Cubic Au3PS4 from first principles

Au3PS4 was modelled from Cu3PS4 (P-43m) by replacing Cu by Au.

How was it computed?
Structure relaxed by PBEsol in the program Quantum ESPRESSO. Relaxed separately: the machine-learned potential PET-OMAD-S, r2SCAN (VASP) and GAM (VASP).

Computing times, on virtual CPUs of a shared AMD EPYC server
Method | k-points | One run
PBEsol (Quantum ESPRESSO) | 7×7×7 | 3.6 min on 2 CPUs
GAM (VASP) | 7×7×7 | not given
r2SCAN (VASP) | 7×7×7 | not given
PET-OMAD-S | n/a | under 1 s on 1 CPU
One run is the wall time to compute the 8-atom cell from scratch, at fixed geometry with those k-points, plus any analysis of its bands, orbitals and charges, which differs between methods.

A machine-learned potential finds that this structure, once disturbed, distorts and gains at least 136 meV per atom. The formation energy's elemental references include orthorhombic P and the S8 molecule. GAM is a nonseparable gradient functional of the Minnesota family, made for molecules, including those with transition metals. The density of states is a broadened average over interpolated bands, and can be 20% or more from the value at the Fermi level itself.

What does the calculation predict?
Formation energy (eV/atom): PBEsol gives 0.055, PET-OMAD-S gives 0.045, r2SCAN gives 0.040, GAM gives 0.066
Volume per atom (Å³): PBEsol gives 20.51, PET-OMAD-S gives 20.45, r2SCAN gives 21.06, GAM gives 22.87
Bulk modulus (GPa): PBEsol gives 83, PET-OMAD-S gives 81
Density of states at E_F (states/eV per atom): PBEsol gives 0.16, r2SCAN gives 0.09, GAM gives 0.06
Shear modulus (GPa): PBEsol gives 10, PET-OMAD-S gives 12
Debye temperature from elasticity (K): PBEsol gives 139, PET-OMAD-S gives 157

It has no band gap in PBEsol, and the states at the Fermi level are mainly S p and Au d.

What is known of its stability?
At 0 K, PBEsol finds it unstable, with imaginary vibration at the zone centre (down to 27i cm⁻¹). In PBEsol it is unstable against its elements.

Where are the atoms?
The crystal is cubic (P-43m). Its primitive cell in POSCAR format:
Au3PS4
1.0
5.4749 0 0
0 5.4749 0
0 0 5.4749
P S Au
1 4 3
Direct
0 0 0
0.2223 0.2223 0.2223
0.2223 0.7777 0.7777
0.7777 0.7777 0.2223
0.7777 0.2223 0.7777
0 0.5 0.5
0.5 0 0.5
0.5 0.5 0